Relaxed structures: LiTaO3

In LiTaO3, every Ta atom was replaced by Nb or Sb. Each began in the structure of LiTaO3, and the atoms and the lattice relaxed within its symmetry.

LiTaO3 (R-3c), unstable to distortion according to a learned potential, relaxed in mBEEF (VASP):
{"group": "R-3c", "cell": {"a": 5.147, "c": 13.702}, "sites": [["Li", "6a", 0, 0, 0.25], ["O", "18e", 0, 0.3766, 0.75], ["Ta", "6b", 0, 0, 0]]}

LiTaO3 (R-3c), unstable to distortion according to a learned potential, relaxed in r2SCAN+SOC (our DFT code):
{"group": "R-3c", "cell": {"a": 5.18, "c": 13.683}, "sites": [["Li", "6a", 0, 0, 0.25], ["O", "18e", 0, 0.3791, 0.75], ["Ta", "6b", 0, 0, 0]]}

LiNbO3 (R-3c), unstable to distortion according to a learned potential, relaxed in HSE06 (our DFT code):
{"group": "R-3c", "cell": {"a": 5.167, "c": 13.645}, "sites": [["Li", "6a", 0, 0, 0.25], ["Nb", "6b", 0, 0, 0], ["O", "18e", 0, 0.3805, 0.75]]}

LiNbO3 (R-3c), unstable to distortion according to a learned potential, relaxed in mBEEF (VASP):
{"group": "R-3c", "cell": {"a": 5.147, "c": 13.703}, "sites": [["Li", "6a", 0, 0, 0.25], ["Nb", "6b", 0, 0, 0], ["O", "18e", 0, 0.3763, 0.75]]}

LiNbO3 (R-3c), unstable to distortion according to a learned potential, relaxed in r2SCAN+SOC (our DFT code):
{"group": "R-3c", "cell": {"a": 5.184, "c": 13.688}, "sites": [["Li", "6a", 0, 0, 0.25], ["Nb", "6b", 0, 0, 0], ["O", "18e", 0, 0.3784, 0.75]]}

LiSbO3 (R-3c), relaxed in HSE06 (our DFT code):
{"group": "R-3c", "cell": {"a": 5.141, "c": 13.471}, "sites": [["Li", "6a", 0, 0, 0.25], ["O", "18e", 0, 0.3718, 0.75], ["Sb", "6b", 0, 0, 0]]}

LiSbO3 (R-3c), relaxed in mBEEF (VASP):
{"group": "R-3c", "cell": {"a": 5.139, "c": 13.503}, "sites": [["Li", "6a", 0, 0, 0.25], ["O", "18e", 0, 0.3692, 0.75], ["Sb", "6b", 0, 0, 0]]}

LiSbO3 (R-3c), relaxed in r2SCAN+SOC (our DFT code):
{"group": "R-3c", "cell": {"a": 5.159, "c": 13.481}, "sites": [["Li", "6a", 0, 0, 0.25], ["O", "18e", 0, 0.3707, 0.75], ["Sb", "6b", 0, 0, 0]]}
